Relaxed structures: Mg2Cd3Se3Te2

Films of Mg2Cd3Se3Te2 with (11-20) faces were cut to different thicknesses. Each has the bulk's composition, and bare surfaces. Indices refer to the conventional cell of the ordered crystal (R3m). The in-plane lattice was held at the bulk's, and all atoms relaxed.

Mg2Cd3Se3Te2 (R3m), relaxed in r2SCAN+rVV10:
{"group": "R3m", "cell": {"a": 4.397, "c": 53.695}, "sites": [["Cd", "3a", 0, 0, 0.1992], ["Cd", "3a", 0, 0, 0.3979], ["Cd", "3a", 0, 0, 0.6056], ["Mg", "3a", 0, 0, 0.0023], ["Mg", "3a", 0, 0, 0.7946], ["Se", "3a", 0, 0, 0.3486], ["Se", "3a", 0, 0, 0.7469], ["Se", "3a", 0, 0, 0.9546], ["Te", "3a", 0, 0, 0.147], ["Te", "3a", 0, 0, 0.5533]]}

The (11-20) surface of Mg2Cd3Se3Te2 (R3m), 4.4 Å film, relaxed in HSE06:
20
Lattice="18.185 0.0042 0 -1.0775 7.5848 0 0 0 15.1954" pbc="T T F"
Te 9.545 2.906 6.127
Te 5.169 7.254 6.081
Se 1.875 4.223 6.404
Se 12.638 6.042 6.379
Se 16.976 1.321 6.507
Cd 7.123 2.063 7.203
Cd 2.739 6.545 7.209
Cd 14.608 0.705 7.336
Mg -0.379 3.551 7.302
Mg 10.429 5.231 7.28
Mg 10.968 1.438 7.915
Cd 14.069 4.497 7.859
Mg -0.918 7.344 7.893
Cd 3.277 2.753 7.986
Cd 6.584 5.855 7.992
Se 16.437 5.113 8.688
Se 2.414 0.431 8.792
Se 13.177 2.249 8.817
Te 5.707 3.461 9.115
Te 9.006 6.698 9.069

The (11-20) surface of Mg2Cd3Se3Te2 (R3m), 4.4 Å film, relaxed in PBEsol:
20
Lattice="18.0237 0 0 -1.0697 7.5292 0 0 0 15.1954" pbc="T T F"
Te 9.449 2.866 6.1
Te 5.12 7.2 6.088
Se 1.858 4.22 6.391
Se 12.524 6.014 6.372
Se 16.816 1.298 6.464
Cd 7.064 2.039 7.22
Cd 2.716 6.516 7.238
Mg -0.376 3.51 7.33
Mg 10.346 5.151 7.323
Cd 14.478 0.714 7.35
Cd 13.944 4.479 7.845
Mg 10.881 1.387 7.872
Mg -0.91 7.274 7.865
Cd 3.251 2.752 7.958
Cd 6.529 5.804 7.975
Se 16.281 5.063 8.731
Se 2.393 0.455 8.804
Se 13.059 2.249 8.823
Te 5.655 3.436 9.107
Te 8.914 6.631 9.096

The (11-20) surface of Mg2Cd3Se3Te2 (R3m), 4.4 Å film, relaxed in r2SCAN:
20
Lattice="18.1729 0.0059 0 -1.0761 7.5745 0 0 0 15.1954" pbc="T T F"
Te 9.529 2.909 6.123
Te 5.164 7.247 6.066
Se 1.878 4.213 6.4
Se 12.623 6.044 6.375
Se 16.963 1.321 6.513
Cd 7.116 2.056 7.218
Cd 2.75 6.529 7.221
Mg -0.372 3.543 7.308
Mg 10.422 5.226 7.288
Cd 14.599 0.707 7.351
Cd 14.061 4.494 7.844
Mg 10.96 1.438 7.907
Mg -0.91 7.33 7.887
Cd 3.288 2.741 7.975
Cd 6.578 5.843 7.978
Se 16.425 5.108 8.683
Se 2.416 0.426 8.796
Se 13.161 2.257 8.82
Te 5.702 3.46 9.129
Te 8.991 6.696 9.072

The (11-20) surface of Mg2Cd3Se3Te2 (R3m), 6.6 Å film, relaxed in HSE06:
30
Lattice="18.185 0.0042 0 -1.0775 7.5848 0 0 0 17.3908" pbc="T T F"
Te 5.249 7.119 6.149
Te 9.799 2.676 6.208
Se 1.896 4.148 6.416
Se 12.907 5.775 6.402
Se 17.128 1.227 6.527
Cd 7.169 2.087 6.804
Mg 10.496 5.232 6.824
Cd 2.648 6.578 6.913
Cd 14.667 0.616 6.967
Mg -0.494 3.635 6.968
Mg 18.031 0.128 8.695
Se 2.425 0.439 8.695
Mg 10.733 1.764 8.695
Se 13.309 2.088 8.695
Cd 2.818 3.122 8.695
Te 5.664 3.477 8.695
Cd 13.807 4.753 8.695
Se 16.488 5.096 8.695
Cd 6.179 6.271 8.695
Te 9.044 6.617 8.695
Cd 14.667 0.616 10.424
Mg -0.494 3.635 10.422
Cd 2.648 6.578 10.477
Cd 7.169 2.087 10.587
Mg 10.496 5.232 10.567
Se 17.128 1.227 10.863
Se 1.896 4.148 10.975
Se 12.907 5.775 10.989
Te 9.799 2.676 11.183
Te 5.249 7.119 11.242

The (11-20) surface of Mg2Cd3Se3Te2 (R3m), 6.6 Å film, relaxed in PBEsol:
30
Lattice="18.0237 0 0 -1.0697 7.5292 0 0 0 17.3908" pbc="T T F"
Te 9.704 2.634 6.196
Te 5.207 7.066 6.161
Se 1.905 4.114 6.411
Se 12.814 5.725 6.399
Se 16.981 1.197 6.508
Mg 10.403 5.182 6.848
Cd 7.107 2.061 6.863
Cd 14.546 0.599 7.023
Mg -0.487 3.606 6.984
Cd 2.641 6.521 6.968
Mg 17.854 0.133 8.695
Se 2.404 0.457 8.695
Mg 10.61 1.764 8.695
Se 13.183 2.089 8.695
Cd 2.775 3.12 8.695
Te 5.594 3.472 8.695
Cd 13.665 4.734 8.695
Se 16.323 5.063 8.695
Cd 6.1 6.246 8.695
Te 8.934 6.57 8.695
Cd 14.546 0.599 10.368
Mg -0.487 3.606 10.406
Cd 2.641 6.521 10.422
Cd 7.107 2.061 10.527
Mg 10.403 5.182 10.543
Se 16.981 1.197 10.883
Se 1.905 4.114 10.98
Se 12.814 5.725 10.991
Te 9.704 2.634 11.195
Te 5.207 7.066 11.229

The (11-20) surface of Mg2Cd3Se3Te2 (R3m), 6.6 Å film, relaxed in r2SCAN:
30
Lattice="18.1729 0.0059 0 -1.0761 7.5745 0 0 0 17.3908" pbc="T T F"
Te 5.249 7.109 6.14
Te 9.794 2.668 6.204
Se 1.891 4.144 6.41
Se 12.901 5.769 6.397
Se 17.119 1.224 6.53
Cd 7.171 2.08 6.827
Mg 10.492 5.224 6.821
Cd 2.659 6.563 6.936
Cd 14.664 0.612 6.991
Mg -0.498 3.631 6.965
Mg 18.021 0.125 8.695
Se 2.421 0.446 8.695
Mg 10.724 1.759 8.695
Se 13.294 2.099 8.695
Cd 2.802 3.129 8.695
Te 5.647 3.48 8.695
Cd 13.794 4.76 8.695
Se 16.476 5.091 8.695
Cd 6.164 6.278 8.695
Te 9.035 6.603 8.695
Cd 14.664 0.612 10.399
Mg -0.498 3.631 10.426
Cd 2.659 6.563 10.455
Cd 7.171 2.08 10.563
Mg 10.492 5.224 10.57
Se 17.119 1.224 10.86
Se 1.891 4.144 10.981
Se 12.901 5.769 10.994
Te 9.794 2.668 11.187
Te 5.249 7.109 11.25

The (11-20) surface of Mg2Cd3Se3Te2 (R3m), 8.8 Å film, relaxed in HSE06:
40
Lattice="18.185 0.0042 0 -1.0775 7.5848 0 0 0 19.5861" pbc="T T F"
Te 5.191 7.141 6.015
Te 9.795 2.684 6.089
Se 1.884 4.159 6.404
Se 12.931 5.791 6.381
Se 17.12 1.223 6.545
Cd 7.215 2.024 6.853
Mg 10.56 5.168 6.921
Cd 2.683 6.547 7.047
Cd 14.692 0.59 7.13
Mg -0.434 3.576 7.17
Cd 6.295 6.174 8.4
Mg 10.777 1.705 8.484
Cd 2.933 3.025 8.52
Mg 18.064 0.066 8.607
Cd 13.881 4.691 8.566
Te 5.733 3.426 8.74
Te 9.099 6.585 8.743
Se 2.442 0.392 8.798
Se 13.322 2.068 8.796
Se 16.525 5.062 8.833
Se 17.064 1.269 10.754
Te 9.637 2.793 10.843
Se 1.903 4.184 10.788
Se 12.783 5.861 10.791
Te 5.194 7.219 10.846
Cd 14.42 0.899 11.02
Mg 17.525 3.859 10.979
Mg 10.238 5.497 11.102
Cd 2.394 6.817 11.066
Cd 6.833 2.382 11.186
Mg -0.973 7.368 12.417
Cd 3.222 2.755 12.539
Cd 14.153 4.382 12.456
Mg 11.099 1.375 12.665
Cd 6.677 5.817 12.733
Se 16.581 5.016 13.041
Se 2.422 0.367 13.182
Se 13.47 1.999 13.205
Te 9.256 6.477 13.497
Te 5.73 3.349 13.571

The (11-20) surface of Mg2Cd3Se3Te2 (R3m), 8.8 Å film, relaxed in PBEsol:
40
Lattice="18.0237 0 0 -1.0697 7.5292 0 0 0 19.5861" pbc="T T F"
Te 5.142 7.09 6.036
Te 9.692 2.653 6.07
Se 1.886 4.131 6.414
Se 12.837 5.746 6.396
Se 16.965 1.203 6.517
Cd 7.16 1.992 6.92
Mg 10.475 5.107 6.983
Cd 2.679 6.488 7.117
Cd 14.574 0.574 7.196
Mg -0.418 3.534 7.229
Cd 6.22 6.139 8.406
Mg 10.663 1.69 8.462
Cd 2.908 3.012 8.527
Mg 17.896 0.064 8.587
Cd 13.75 4.665 8.581
Se 2.426 0.403 8.822
Se 13.198 2.064 8.813
Te 5.677 3.411 8.762
Te 8.992 6.534 8.776
Se 16.366 5.028 8.868
Se 16.901 1.263 10.718
Te 9.527 2.769 10.81
Se 1.891 4.168 10.765
Se 12.663 5.828 10.773
Te 5.142 7.175 10.825
Cd 14.284 0.9 11.005
Mg 17.361 3.828 10.999
Mg 10.128 5.454 11.124
Cd 2.373 6.777 11.059
Cd 6.755 2.374 11.18
Cd 14.039 4.339 12.391
Mg -0.953 7.299 12.357
Cd 3.214 2.724 12.469
Mg 11.01 1.342 12.603
Cd 6.625 5.757 12.666
Se 16.43 4.967 13.07
Se 2.421 0.366 13.172
Se 13.372 1.982 13.19
Te 9.157 6.418 13.516
Te 5.677 3.326 13.551

The (11-20) surface of Mg2Cd3Se3Te2 (R3m), 8.8 Å film, relaxed in r2SCAN:
40
Lattice="18.1729 0.0059 0 -1.0761 7.5745 0 0 0 19.5861" pbc="T T F"
Te 5.185 7.134 6.003
Te 9.791 2.675 6.087
Se 1.884 4.155 6.399
Se 12.927 5.786 6.375
Se 17.107 1.22 6.552
Cd 7.221 2.011 6.879
Mg 10.557 5.161 6.915
Cd 2.696 6.53 7.077
Cd 14.686 0.583 7.161
Mg -0.433 3.571 7.165
Cd 6.283 6.177 8.393
Mg 10.767 1.703 8.489
Cd 2.926 3.024 8.518
Mg 18.05 0.066 8.612
Cd 13.873 4.696 8.566
Te 5.723 3.427 8.745
Te 9.09 6.574 8.737
Se 2.436 0.394 8.806
Se 13.308 2.077 8.806
Se 16.516 5.056 8.83
Se 17.054 1.269 10.756
Te 9.628 2.787 10.849
Se 1.898 4.182 10.78
Se 12.77 5.864 10.78
Te 5.185 7.214 10.841
Cd 14.411 0.909 11.02
Mg 17.512 3.853 10.974
Mg 10.229 5.491 11.097
Cd 2.388 6.811 11.068
Cd 6.821 2.39 11.193
Cd 14.148 4.371 12.425
Mg -0.971 7.358 12.421
Cd 3.235 2.743 12.509
Mg 11.095 1.373 12.671
Cd 6.683 5.798 12.707
Se 16.569 5.008 13.035
Se 2.422 0.368 13.187
Se 13.465 1.999 13.211
Te 9.253 6.462 13.499
Te 5.723 3.347 13.583

The (11-20) surface of Mg2Cd3Se3Te2 (R3m), 8.8 Å film, relaxed in r2SCAN+rVV10:
40
Lattice="18.0759 0.0034 0 -1.0714 7.5415 0 0 0 19.5861" pbc="T T F"
Te 5.157 7.102 6.003
Te 9.738 2.653 6.086
Se 1.881 4.136 6.395
Se 12.863 5.758 6.371
Se 17.017 1.208 6.55
Cd 7.182 1.997 6.906
Mg 10.498 5.135 6.917
Cd 2.688 6.499 7.102
Cd 14.604 0.578 7.183
Mg -0.43 3.556 7.169
Cd 6.245 6.155 8.388
Mg 10.705 1.695 8.487
Cd 2.91 3.012 8.515
Mg 17.952 0.062 8.611
Cd 13.796 4.679 8.564
Te 9.037 6.541 8.745
Se 2.425 0.395 8.82
Se 13.234 2.072 8.82
Te 5.692 3.416 8.76
Se 16.428 5.032 8.839
Se 16.963 1.261 10.747
Te 9.573 2.77 10.841
Se 1.89 4.166 10.766
Se 12.698 5.843 10.766
Te 5.156 7.186 10.826
Cd 14.331 0.908 11.022
Mg 17.416 3.833 10.975
Mg 10.169 5.465 11.099
Cd 2.374 6.783 11.071
Cd 6.78 2.384 11.198
Cd 14.068 4.349 12.403
Mg -0.966 7.327 12.417
Cd 3.223 2.728 12.484
Mg 11.033 1.364 12.669
Cd 6.646 5.767 12.68
Se 16.481 4.978 13.036
Se 2.417 0.365 13.191
Se 13.399 1.988 13.215
Te 9.203 6.424 13.5
Te 5.692 3.331 13.583
